Relaxed structures: CdZn4S5

In CdZn4S5, every Zn atom was replaced by Mg, Hg or Pb. Each began in the structure of CdZn4S5, and the atoms and the lattice relaxed within its symmetry.

CdZn4S5 (P3m1), relaxed in PBEsol (VASP):
{"group": "P3m1", "cell": {"a": 3.839, "c": 31.772}, "sites": [["Cd", "1b", "1/3", "2/3", 0.0932], ["Cd", "1b", "1/3", "2/3", 0.3026], ["S", "1b", "1/3", "2/3", 0.0143], ["S", "1b", "1/3", "2/3", 0.2237], ["S", "1b", "1/3", "2/3", 0.4329], ["S", "1b", "1/3", "2/3", 0.6267], ["S", "1b", "1/3", "2/3", 0.8205], ["S", "1c", "2/3", "1/3", 0.1273], ["S", "1c", "2/3", "1/3", 0.3367], ["S", "1c", "2/3", "1/3", 0.5298], ["S", "1c", "2/3", "1/3", 0.7236], ["S", "1c", "2/3", "1/3", 0.9174], ["Zn", "1b", "1/3", "2/3", 0.5061], ["Zn", "1b", "1/3", "2/3", 0.6999], ["Zn", "1b", "1/3", "2/3", 0.8936], ["Zn", "1c", "2/3", "1/3", 0.2001], ["Zn", "1c", "2/3", "1/3", 0.4094], ["Zn", "1c", "2/3", "1/3", 0.603], ["Zn", "1c", "2/3", "1/3", 0.7967], ["Zn", "1c", "2/3", "1/3", 0.9905]]}
